Tetragonal NbCoSi2 from first principles

This crystal was built from ZrTiSi2 (Pmm2; itself made from TiSi by substitution) by replacing Zr by Hf, then replacing Ti by Co, then replacing Hf by Nb.

How was it computed?
VASP relaxed the cell in PBEsol, with PBE PAW potentials (Si, Co, Nb_sv), a 500 eV cutoff, Gaussian smearing of 0.1 eV. A copy was also relaxed with the machine-learned potential PET-OMat-S, r2SCAN (our DFT code) and PBE (our DFT code).

Computing times, on virtual CPUs of a shared Intel Xeon (Granite Rapids) server
Method | k-points | One run
PBEsol (VASP) | 9×9×9 | not given
PBE (our DFT code) | 9×9×9 | 11 s on 1 CPU
r2SCAN (our DFT code) | 9×9×9 | 32 s on 1 CPU
PET-OMat-S | n/a | under 1 s on 1 CPU
One run is the wall time to compute the 4-atom cell from scratch, at fixed geometry with those k-points, plus any analysis of its bands, orbitals and charges, which differs between methods.

A machine-learned potential finds that this structure, once disturbed, distorts and gains at least 174 meV per atom. The density of states is a broadened average over interpolated bands, and can be 20% or more from the value at the Fermi level itself. The properties listed below are for a state with no moment on Co. The Fermi velocity is from interpolated bands, which at times puts it 10 to 20% too low.

Where are the atoms?
The crystal is tetragonal (P4/mmm). Its primitive cell in POSCAR format:
NbCoSi2
1.0
3.8477 0 0
0 3.4861 0
0 0 3.8482
Si Co Nb
2 1 1
Direct
0 0.5 0.5508
0.5 0.5 0.0508
0.5 0 0.5508
0 0 0.0508

What is known of its stability?
At 0 K, PET-OMat-S finds it unstable, with imaginary vibration at the zone centre (down to 110i cm⁻¹).

What does the calculation predict?
Property | PBEsol | PET-OMat-S | r2SCAN | PBE
Formation energy (eV/atom) | −0.381 | −0.282 | −0.194 | −0.284
Volume per atom (Å³) | 12.90 | 13.38 | 13.01 | 13.31
Bulk modulus (GPa) | n/a | 175 | n/a | n/a
Density of states at E_F (states/eV per atom) | 0.65 | n/a | 0.65 | 0.69
Mean Fermi velocity (10⁵ m/s) | 2.7 | n/a | 2.8 | 2.6

It has no band gap in PBEsol, and the states at the Fermi level are mainly Co d and Nb d.